Relaxed structures: Pd2Au2Ag3

Films of Pd2Au2Ag3 were cut with (001) or (100) faces. Each has the bulk's composition, and bare surfaces. Indices refer to the conventional cell of the ordered crystal (C2/m). The in-plane lattice was held at the bulk's, and all atoms relaxed.

Pd2Au2Ag3 (C2/m), relaxed in PBEsol:
{"group": "C2/m", "cell": {"a": 8.924, "b": 4.031, "c": 6.314, "beta": 98.33}, "sites": [["Ag", "2a", 0, 0, 0], ["Ag", "4i", 0.1437, 0, 0.4285], ["Au", "4i", 0.0728, 0.5, 0.7182], ["Pd", "4i", 0.2144, 0.5, 0.1402]]}

The (001) surface of Pd2Au2Ag3 (C2/m), 12.5 Å film, relaxed in r2SCAN:
14
Lattice="4.9523 0.0015 0 -1.6796 3.7153 0 0 0 24.6085" pbc="T T F"
Ag 1.575 2.949 6.551
Au 4.071 1.841 7.355
Pd 1.58 0.714 8.225
Ag 2.421 3.332 9.156
Pd -0.042 2.218 10.047
Au 2.417 1.092 10.911
Ag 3.237 3.701 11.855
Ag 0.761 2.581 12.754
Au 3.261 1.474 13.698
Pd 0.767 0.347 14.562
Ag 1.577 2.95 15.452
Pd 4.097 1.852 16.383
Au 1.606 0.726 17.254
Ag 2.423 3.333 18.058

The (001) surface of Pd2Au2Ag3 (C2/m), 12.5 Å film, relaxed in PBEsol:
14
Lattice="4.8962 0.0014 0 -1.6606 3.6734 0 0 0 24.6085" pbc="T T F"
Ag 1.566 2.92 6.601
Au 4.03 1.822 7.407
Pd 1.567 0.708 8.266
Ag 2.397 3.296 9.187
Pd -0.037 2.195 10.067
Au 2.395 1.083 10.929
Ag 3.202 3.659 11.861
Ag 0.751 2.551 12.748
Au 3.218 1.455 13.679
Pd 0.754 0.341 14.542
Ag 1.555 2.915 15.422
Pd 4.046 1.829 16.342
Au 1.583 0.716 17.202
Ag 2.387 3.291 18.008

The (100) surface of Pd2Au2Ag3 (C2/m), 8.8 Å film, relaxed in r2SCAN:
14
Lattice="4.0773 0 0 0 6.3742 0 0 0 21.1952" pbc="T T F"
Pd 0 5.066 6.679
Ag 2.039 3.171 7.078
Au 0 1.278 7.665
Ag 2.039 5.765 8.374
Au 0 3.815 9.059
Ag 2.039 1.889 9.634
Pd 0 6.338 10.257
Pd 2.039 4.444 10.938
Ag 0 2.518 11.561
Au 2.039 0.593 12.136
Ag 0 5.017 12.821
Au 2.039 3.129 13.53
Ag 0 1.237 14.118
Pd 2.039 5.716 14.516

The (100) surface of Pd2Au2Ag3 (C2/m), 8.8 Å film, relaxed in PBEsol:
14
Lattice="4.0313 0 0 0 6.3137 0 0 0 21.1952" pbc="T T F"
Pd 0 5.017 6.707
Ag 2.016 3.14 7.123
Au 0 1.263 7.704
Ag 2.016 5.708 8.394
Au 0 3.778 9.071
Ag 2.016 1.87 9.644
Pd 0 6.276 10.263
Pd 2.016 4.404 10.932
Ag 0 2.496 11.551
Au 2.016 0.588 12.124
Ag 0 4.971 12.801
Au 2.016 3.102 13.491
Ag 0 1.226 14.072
Pd 2.016 5.663 14.488
